Sr2VNbO6 (C2/m)

The starting structure is a calculated one from the Alexandria database (agm002366280).

How was it computed?
Our DFT code relaxed the cell in PBEsol, with our DFT code's soft PAW datasets, plane waves to 420 eV, Gaussian smearing of 0.1 eV. That geometry also served for v2-sregTM (VASP) and r2SCAN (VASP).

Computing times, on virtual CPUs of a shared AMD EPYC server
Method | k-points | One run
PBEsol (our DFT code) | 7×7×7 | 86 s on 1 CPU
v2-sregTM (VASP) | 7×7×7 | not given
r2SCAN (VASP) | 7×7×7 | not given
HSE06 (our DFT code) | 7×7×7 | 2.4 min on 8 CPUs
One run is the wall time to compute the 10-atom cell from scratch, at fixed geometry with those k-points, plus any analysis of its bands, orbitals and charges, which differs between methods.

The relaxed crystal lies within 0.1 Å of the higher symmetry Fm-3m. In a test of crystals so near a higher symmetry, about one in twenty had stopped over 1 meV per atom short of its minimum. PBEsol: This metal's shear constants change too much with the k-mesh or smearing to give. PBEsol often misses the gap of magnetic compounds like this one. v2-sregTM is a simplified and regularised form of Tao and Mo's meta-GGA. The spins were started parallel.

Where are the atoms?
The crystal is monoclinic (C2/m). Its primitive cell in JSON:
{"lattice_angstrom": [[4.7972, -2.7697, 0.0268], [4.7972, 2.7697, 0.0268], [-3.2235, 0.0, 4.5051]], "species": ["O", "O", "O", "O", "O", "O", "V", "Sr", "Sr", "Nb"], "fractional": [[0.2541, 0.2541, 0.2511], [0.7459, 0.7459, 0.7489], [0.7474, 0.2556, 0.2556], [0.2526, 0.7444, 0.7444], [0.7444, 0.2526, 0.7444], [0.2556, 0.7474, 0.2556], [0.5, 0.5, 0.5], [0.25, 0.25, 0.75], [0.75, 0.75, 0.25], [0.0, 0.0, 0.0]]}

What does the calculation predict?
Property | Method and value
Formation energy (eV/atom) | PBEsol gives −2.928
Spin moment per atom (μB) | PBEsol gives 0.08, v2-sregTM gives 0.18, r2SCAN gives 0.20
Volume per atom (Å³) | PBEsol gives 12.02
Bulk modulus (GPa) | PBEsol gives 156

It has no band gap in PBEsol, and the states at the Fermi level are mainly V d.

What is known of its stability?
In PBEsol an antiparallel order lies 61 meV per V atom lower.